Relaxed structures: CoAg2Cu

A uniaxial stress strained CoAg2Cu along [010]. Positive strain is tensile. Indices refer to the conventional cell of the ordered crystal (Ama2). The atoms and the rest of the lattice relaxed, so that the only stress is the imposed one.

CoAg2Cu (Ama2), -2% uniaxial strain along [010], spin-polarized, relaxed in PBEsol (VASP):
{"group": "Ama2", "cell": {"a": 4.341, "b": 9.358, "c": 5.463}, "sites": [["Ag", "4b", 0.25, 0.1728, 0.504], ["Ag", "4b", 0.25, 0.4159, 0.7486], ["Co", "4b", 0.25, 0.4345, 0.2583], ["Cu", "4b", 0.25, 0.1631, 0.989]]}

CoAg2Cu (Ama2), -1% uniaxial strain along [010], spin-polarized, relaxed in PBEsol (VASP):
{"group": "Ama2", "cell": {"a": 4.333, "b": 9.454, "c": 5.431}, "sites": [["Ag", "4b", 0.25, 0.0834, 0.7505], ["Ag", "4b", 0.25, 0.3255, 0.9962], ["Co", "4b", 0.25, 0.064, 0.2422], ["Cu", "4b", 0.25, 0.337, 0.5112]]}

CoAg2Cu (Ama2), +1% uniaxial strain along [010], spin-polarized, relaxed in PBEsol (VASP):
{"group": "Ama2", "cell": {"a": 4.308, "b": 9.645, "c": 5.383}, "sites": [["Ag", "4b", 0.25, 0.0823, 0.7492], ["Ag", "4b", 0.25, 0.3228, 0.9963], ["Co", "4b", 0.25, 0.0614, 0.2429], ["Cu", "4b", 0.25, 0.3376, 0.5117]]}

CoAg2Cu (Ama2), +2% uniaxial strain along [010], spin-polarized, relaxed in PBEsol (VASP):
{"group": "Ama2", "cell": {"a": 4.293, "b": 9.74, "c": 5.365}, "sites": [["Ag", "4b", 0.25, 0.082, 0.7487], ["Ag", "4b", 0.25, 0.3217, 0.9961], ["Co", "4b", 0.25, 0.0605, 0.2432], ["Cu", "4b", 0.25, 0.3382, 0.512]]}

CoAg2Cu (Ama2), +2% uniaxial strain along [010], other dimensions held, spin-polarized, relaxed in PBEsol (VASP):
{"group": "Ama2", "cell": {"a": 4.322, "b": 9.74, "c": 5.404}, "sites": [["Ag", "4b", 0.25, 0.0822, 0.7488], ["Ag", "4b", 0.25, 0.3222, 0.9961], ["Co", "4b", 0.25, 0.0606, 0.2428], ["Cu", "4b", 0.25, 0.3383, 0.5123]]}
